Relaxed structures: FeCoGeSi

Biaxial strain was applied to FeCoGeSi in the (001) plane. Positive strain is tensile. Indices refer to the conventional cell of the ordered crystal (P21). The atoms and the rest of the lattice relaxed, so that the only stress is the imposed one.

FeCoGeSi (P21), spin-polarized, relaxed in PBE (VASP):
{"group": "P2_1", "cell": {"a": 4.544, "b": 4.544, "c": 4.573, "beta": 90.39}, "sites": [["Co", "2a", 0.1308, 0.6355, 0.8814], ["Fe", "2a", 0.3591, 0.3648, 0.3898], ["Ge", "2a", 0.3398, 0.1591, 0.9058], ["Si", "2a", 0.1573, 0.8406, 0.4181]]}

FeCoGeSi (P21), spin-polarized, relaxed in rSCAN (VASP):
{"group": "P2_1", "cell": {"a": 4.507, "b": 4.5, "c": 4.531, "beta": 90.44}, "sites": [["Co", "2a", 0.1301, 0.1355, 0.8819], ["Fe", "2a", 0.3595, 0.8652, 0.3889], ["Ge", "2a", 0.3395, 0.659, 0.9056], ["Si", "2a", 0.1567, 0.3403, 0.4179]]}

FeCoGeSi (P21), +0.5% biaxial strain in the (001) plane, spin-polarized, relaxed in PBE (VASP):
{"group": "P2_1", "cell": {"a": 4.554, "b": 4.567, "c": 4.567, "beta": 90.43}, "sites": [["Co", "2a", 0.1186, 0.3647, 0.87], ["Fe", "2a", 0.3897, 0.1348, 0.3599], ["Ge", "2a", 0.0944, 0.8403, 0.6603], ["Si", "2a", 0.4173, 0.6602, 0.1576]]}

FeCoGeSi (P21), +1% biaxial strain in the (001) plane, spin-polarized, relaxed in PBE (VASP):
{"group": "P2_1", "cell": {"a": 4.536, "b": 4.59, "c": 4.59, "beta": 90.47}, "sites": [["Co", "2a", 0.1186, 0.365, 0.8709], ["Fe", "2a", 0.3895, 0.1343, 0.3608], ["Ge", "2a", 0.0946, 0.8396, 0.6603], ["Si", "2a", 0.4165, 0.6611, 0.1579]]}

FeCoGeSi (P21), +1.5% biaxial strain in the (001) plane, spin-polarized, relaxed in PBE (VASP):
{"group": "P2_1", "cell": {"a": 4.519, "b": 4.613, "c": 4.612, "beta": 90.51}, "sites": [["Co", "2a", 0.1187, 0.3653, 0.8719], ["Fe", "2a", 0.3894, 0.1338, 0.3617], ["Ge", "2a", 0.0948, 0.8389, 0.6604], ["Si", "2a", 0.4157, 0.662, 0.1582]]}

FeCoGeSi (P21), +1.5% biaxial strain in the (001) plane, spin-polarized, relaxed in rSCAN (VASP):
{"group": "P2_1", "cell": {"a": 4.481, "b": 4.567, "c": 4.575, "beta": 90.55}, "sites": [["Co", "2a", 0.1184, 0.3653, 0.8725], ["Fe", "2a", 0.3889, 0.1332, 0.3629], ["Ge", "2a", 0.0945, 0.8392, 0.6609], ["Si", "2a", 0.4154, 0.6623, 0.1567]]}

FeCoGeSi (P21), +1.5% biaxial strain in the (001) plane, other dimensions held, spin-polarized, relaxed in PBE (VASP):
{"group": "P2_1", "cell": {"a": 4.573, "b": 4.613, "c": 4.612, "beta": 90.4}, "sites": [["Co", "2a", 0.1207, 0.3664, 0.8723], ["Fe", "2a", 0.3885, 0.1331, 0.362], ["Ge", "2a", 0.0941, 0.8391, 0.6607], ["Si", "2a", 0.4174, 0.6614, 0.1582]]}
